Relaxed structures: Ba3PbO

Biaxial strain was applied to Ba3PbO in the (001) plane. Positive strain is tensile. The atoms and the rest of the lattice relaxed, so that the only stress is the imposed one.

Ba3PbO (Pm-3m), relaxed in PBEsol (GPAW):
{"group": "Pm-3m", "cell": {"a": 5.437}, "sites": [["Ba", "3c", 0, 0.5, 0.5], ["O", "1b", 0.5, 0.5, 0.5], ["Pb", "1a", 0, 0, 0]]}

Ba3PbO (Pm-3m), relaxed in PBE+D3(BJ) (Quantum ESPRESSO):
{"group": "Pm-3m", "cell": {"a": 5.463}, "sites": [["Ba", "3c", 0, 0.5, 0.5], ["O", "1b", 0.5, 0.5, 0.5], ["Pb", "1a", 0, 0, 0]]}

Ba3PbO (Pm-3m), relaxed in RPBE (SIESTA):
{"group": "Pm-3m", "cell": {"a": 5.612}, "sites": [["Ba", "3c", 0, 0.5, 0.5], ["O", "1b", 0.5, 0.5, 0.5], ["Pb", "1a", 0, 0, 0]]}

Ba3PbO (Pm-3m), -0.8% biaxial strain in the (001) plane, relaxed in PBEsol (GPAW):
{"group": "P4/mmm", "cell": {"a": 5.394, "c": 5.463}, "sites": [["Ba", "1c", 0.5, 0.5, 0], ["Ba", "2e", 0, 0.5, 0.5], ["O", "1d", 0.5, 0.5, 0.5], ["Pb", "1a", 0, 0, 0]]}

Ba3PbO (Pm-3m), -0.8% biaxial strain in the (001) plane, relaxed in PBE+D3(BJ) (Quantum ESPRESSO):
{"group": "P4/mmm", "cell": {"a": 5.419, "c": 5.489}, "sites": [["Ba", "1c", 0.5, 0.5, 0], ["Ba", "2e", 0, 0.5, 0.5], ["O", "1d", 0.5, 0.5, 0.5], ["Pb", "1a", 0, 0, 0]]}

Ba3PbO (Pm-3m), -0.8% biaxial strain in the (001) plane, relaxed in r2SCAN+D3(BJ) (VASP):
{"group": "P4/mmm", "cell": {"a": 5.416, "c": 5.487}, "sites": [["Ba", "1c", 0.5, 0.5, 0], ["Ba", "2e", 0, 0.5, 0.5], ["O", "1d", 0.5, 0.5, 0.5], ["Pb", "1a", 0, 0, 0]]}

Ba3PbO (Pm-3m), -0.8% biaxial strain in the (001) plane, relaxed in RPBE (SIESTA):
{"group": "P4/mmm", "cell": {"a": 5.567, "c": 5.645}, "sites": [["Ba", "1c", 0.5, 0.5, 0], ["Ba", "2e", 0, 0.5, 0.5], ["O", "1d", 0.5, 0.5, 0.5], ["Pb", "1a", 0, 0, 0]]}

Ba3PbO (Pm-3m), -1.6% biaxial strain in the (001) plane, relaxed in PBEsol (GPAW):
{"group": "P4/mmm", "cell": {"a": 5.35, "c": 5.488}, "sites": [["Ba", "1c", 0.5, 0.5, 0], ["Ba", "2e", 0, 0.5, 0.5], ["O", "1d", 0.5, 0.5, 0.5], ["Pb", "1a", 0, 0, 0]]}

Ba3PbO (Pm-3m), -1.6% biaxial strain in the (001) plane, relaxed in PBE+D3(BJ) (Quantum ESPRESSO):
{"group": "P4/mmm", "cell": {"a": 5.376, "c": 5.516}, "sites": [["Ba", "1c", 0.5, 0.5, 0], ["Ba", "2e", 0, 0.5, 0.5], ["O", "1d", 0.5, 0.5, 0.5], ["Pb", "1a", 0, 0, 0]]}

Ba3PbO (Pm-3m), -1.6% biaxial strain in the (001) plane, relaxed in r2SCAN+D3(BJ) (VASP):
{"group": "P4/mmm", "cell": {"a": 5.373, "c": 5.514}, "sites": [["Ba", "1c", 0.5, 0.5, 0], ["Ba", "2e", 0, 0.5, 0.5], ["O", "1d", 0.5, 0.5, 0.5], ["Pb", "1a", 0, 0, 0]]}

Ba3PbO (Pm-3m), -1.6% biaxial strain in the (001) plane, relaxed in RPBE (SIESTA):
{"group": "P4/mmm", "cell": {"a": 5.522, "c": 5.678}, "sites": [["Ba", "1c", 0.5, 0.5, 0], ["Ba", "2e", 0, 0.5, 0.5], ["O", "1d", 0.5, 0.5, 0.5], ["Pb", "1a", 0, 0, 0]]}

Ba3PbO (Pm-3m), -2.4% biaxial strain in the (001) plane, relaxed in PBEsol (GPAW):
{"group": "P4/mmm", "cell": {"a": 5.307, "c": 5.515}, "sites": [["Ba", "1c", 0.5, 0.5, 0], ["Ba", "2e", 0, 0.5, 0.5], ["O", "1d", 0.5, 0.5, 0.5], ["Pb", "1a", 0, 0, 0]]}

Ba3PbO (Pm-3m), -2.4% biaxial strain in the (001) plane, relaxed in PBE+D3(BJ) (Quantum ESPRESSO):
{"group": "P4/mmm", "cell": {"a": 5.332, "c": 5.544}, "sites": [["Ba", "1c", 0.5, 0.5, 0], ["Ba", "2e", 0, 0.5, 0.5], ["O", "1d", 0.5, 0.5, 0.5], ["Pb", "1a", 0, 0, 0]]}

Ba3PbO (Pm-3m), -2.4% biaxial strain in the (001) plane, relaxed in r2SCAN+D3(BJ) (VASP):
{"group": "P4/mmm", "cell": {"a": 5.329, "c": 5.541}, "sites": [["Ba", "1c", 0.5, 0.5, 0], ["Ba", "2e", 0, 0.5, 0.5], ["O", "1d", 0.5, 0.5, 0.5], ["Pb", "1a", 0, 0, 0]]}

Ba3PbO (Pm-3m), -2.4% biaxial strain in the (001) plane, relaxed in RPBE (SIESTA):
{"group": "P4/mmm", "cell": {"a": 5.477, "c": 5.712}, "sites": [["Ba", "1c", 0.5, 0.5, 0], ["Ba", "2e", 0, 0.5, 0.5], ["O", "1d", 0.5, 0.5, 0.5], ["Pb", "1a", 0, 0, 0]]}

Ba3PbO (Pm-3m), -2.4% biaxial strain in the (001) plane, other dimensions held, relaxed in PBEsol (GPAW):
{"group": "P4/mmm", "cell": {"a": 5.307, "c": 5.437}, "sites": [["Ba", "1c", 0.5, 0.5, 0], ["Ba", "2e", 0, 0.5, 0.5], ["O", "1d", 0.5, 0.5, 0.5], ["Pb", "1a", 0, 0, 0]]}

Ba3PbO (Pm-3m), -2.4% biaxial strain in the (001) plane, other dimensions held, relaxed in PBE+D3(BJ) (Quantum ESPRESSO):
{"group": "P4/mmm", "cell": {"a": 5.332, "c": 5.463}, "sites": [["Ba", "1c", 0.5, 0.5, 0], ["Ba", "2e", 0, 0.5, 0.5], ["O", "1d", 0.5, 0.5, 0.5], ["Pb", "1a", 0, 0, 0]]}

Ba3PbO (Pm-3m), -2.4% biaxial strain in the (001) plane, other dimensions held, relaxed in r2SCAN+D3(BJ) (VASP):
{"group": "P4/mmm", "cell": {"a": 5.329, "c": 5.46}, "sites": [["Ba", "1c", 0.5, 0.5, 0], ["Ba", "2e", 0, 0.5, 0.5], ["O", "1d", 0.5, 0.5, 0.5], ["Pb", "1a", 0, 0, 0]]}

Ba3PbO (Pm-3m), -2.4% biaxial strain in the (001) plane, other dimensions held, relaxed in RPBE (SIESTA):
{"group": "P4/mmm", "cell": {"a": 5.477, "c": 5.612}, "sites": [["Ba", "1c", 0.5, 0.5, 0], ["Ba", "2e", 0, 0.5, 0.5], ["O", "1d", 0.5, 0.5, 0.5], ["Pb", "1a", 0, 0, 0]]}
